Computed properties of LaTi2BiO6 (Pmm2)

This crystal was modelled from LaSc2BiO6 (Pmm2; itself made from BiFeO3 by substitution) by replacing Sc by Ti.

Method
VASP relaxed the cell in PBEsol, with PBE PAW potentials (O, Ti_sv, La, Bi_d), a 520 eV cutoff, Gaussian smearing of 0.1 eV. A copy was also relaxed with the machine-learned potential MACE-MPA-0.

Computing times, on virtual CPUs of a shared server
Method | k-points | One run
PBEsol (VASP) | 8×4×6 | 4.1 min on 6 CPUs
MACE-MPA-0 | n/a | under 1 s on 1 CPU
One run is the wall time to compute the 10-atom cell from scratch, at fixed geometry with those k-points, plus any analysis of its bands, orbitals and charges, which differs between methods.

An atom moved by 1.2 Å as the cell relaxed, so its bonds may not be those that it was built with. A machine-learned potential finds that this structure, once disturbed, distorts and gains at least 32 meV per atom. The density of states is a broadened average over interpolated bands, and can be 20% or more from the value at the Fermi level itself. The orbitals' densities at the program's own Fermi level add up to more than the PBEsol density of states. Two such values in three are over 10% too low, and some by half. PBEsol often misses the gap of magnetic compounds like this one. The spins were started parallel, and another order may lie lower.

Properties
Property | Method and value
Formation energy (eV/atom) | PBEsol gives −2.759, MACE-MPA-0 gives −2.824
Spin moment per atom (μB) | PBEsol gives 0.03
Volume per atom (Å³) | PBEsol gives 13.73, MACE-MPA-0 gives 14.53
Density of states within 0.4 eV of E_F (states/eV per atom) | PBEsol gives 0.33

It has no band gap in PBEsol, and the states at the Fermi level are mainly Ti d. With 10×5×8 k-points in place of 8×4×6, PBEsol gives a density of states within 0.4 eV of E_F of 0.36 states/eV per atom.

Stability
At 0 K, MACE-MPA-0 finds it unstable, with imaginary vibration at the zone centre (down to 37i cm⁻¹).

Structure
data_LaTi2BiO6
_symmetry_space_group_name_H-M 'Pmm2'
_symmetry_Int_Tables_number 25
_cell_length_a 3.512
_cell_length_b 7.585
_cell_length_c 5.155
_cell_angle_alpha 90
_cell_angle_beta 90
_cell_angle_gamma 90
loop_
_atom_site_label
_atom_site_fract_x
_atom_site_fract_y
_atom_site_fract_z
O1 0 0.3148 0.1922
O2 0 0 0.451
O3 0.5 0.2289 0.6918
O4 0 0.5 0.6649
Ti1 0 0.245 0.5243
La1 0.5 0.5 0.9855
Bi1 0.5 0 0.9979